Relaxed structures: ZrTiV4Si12

In ZrTiV4Si12, every V atom was replaced by Nb or Ta. Each began in the structure of ZrTiV4Si12, and the atoms and the lattice relaxed within its symmetry.

ZrTiNb4Si12 (P2), relaxed in PBEsol (Quantum ESPRESSO):
{"group": "P2", "cell": {"a": 4.78, "b": 6.61, "c": 8.295, "beta": 90.05}, "sites": [["Nb", "1a", 0, 0.8353, 0], ["Nb", "1d", 0.5, 0.8301, 0.5], ["Nb", "2e", 0.2488, 0.1671, 0.7516], ["Si", "2e", 0.0074, 0.8374, 0.328], ["Si", "2e", 0.0163, 0.5001, 0.1657], ["Si", "2e", 0.2532, 0.1692, 0.0867], ["Si", "2e", 0.2548, 0.1616, 0.4108], ["Si", "2e", 0.4867, 0.5003, 0.3213], ["Si", "2e", 0.4943, 0.8316, 0.1664], ["Ti", "1c", 0.5, 0.5004, 0], ["Zr", "1b", 0, 0.4996, 0.5]]}

ZrTiTa4Si12 (P2), relaxed in PBEsol (Quantum ESPRESSO):
{"group": "P2", "cell": {"a": 4.771, "b": 6.602, "c": 8.281, "beta": 90.06}, "sites": [["Si", "2e", 0.0083, 0.8365, 0.3283], ["Si", "2e", 0.0159, 0.5002, 0.1658], ["Si", "2e", 0.2537, 0.1623, 0.4105], ["Si", "2e", 0.254, 0.17, 0.0869], ["Si", "2e", 0.487, 0.5003, 0.3217], ["Si", "2e", 0.4934, 0.831, 0.1661], ["Ta", "1a", 0, 0.8363, 0], ["Ta", "1d", 0.5, 0.8307, 0.5], ["Ta", "2e", 0.2487, 0.1663, 0.7516], ["Ti", "1c", 0.5, 0.5005, 0], ["Zr", "1b", 0, 0.4995, 0.5]]}

ZrTiTa4Si12 (P2), held on the lattice of ZrTiV4Si12, relaxed in r2SCAN (VASP):
{"group": "P2", "cell": {"a": 4.643, "b": 6.441, "c": 8.093, "beta": 90.46}, "sites": [["Si", "2e", 0.0094, 0.8354, 0.3276], ["Si", "2e", 0.0153, 0.5004, 0.1654], ["Si", "2e", 0.2538, 0.171, 0.0877], ["Si", "2e", 0.2543, 0.1627, 0.4097], ["Si", "2e", 0.4855, 0.5001, 0.3207], ["Si", "2e", 0.4925, 0.8306, 0.1665], ["Ta", "1a", 0, 0.8363, 0], ["Ta", "1d", 0.5, 0.83, 0.5], ["Ta", "2e", 0.2485, 0.1666, 0.7515], ["Ti", "1c", 0.5, 0.5007, 0], ["Zr", "1b", 0, 0.4993, 0.5]]}

ZrTiTa4Si12 (P2), held on the lattice of ZrTiV4Si12, relaxed in PBEsol (Quantum ESPRESSO):
{"group": "P2", "cell": {"a": 4.624, "b": 6.43, "c": 8.055, "beta": 90.4}, "sites": [["Si", "2e", 0.0084, 0.8352, 0.3283], ["Si", "2e", 0.0134, 0.5005, 0.1652], ["Si", "2e", 0.2538, 0.1631, 0.4106], ["Si", "2e", 0.2541, 0.1713, 0.0871], ["Si", "2e", 0.4871, 0.5, 0.3217], ["Si", "2e", 0.4933, 0.8302, 0.1662], ["Ta", "1a", 0, 0.8365, 0], ["Ta", "1d", 0.5, 0.8301, 0.5], ["Ta", "2e", 0.2486, 0.1665, 0.7514], ["Ti", "1c", 0.5, 0.5008, 0], ["Zr", "1b", 0, 0.4993, 0.5]]}
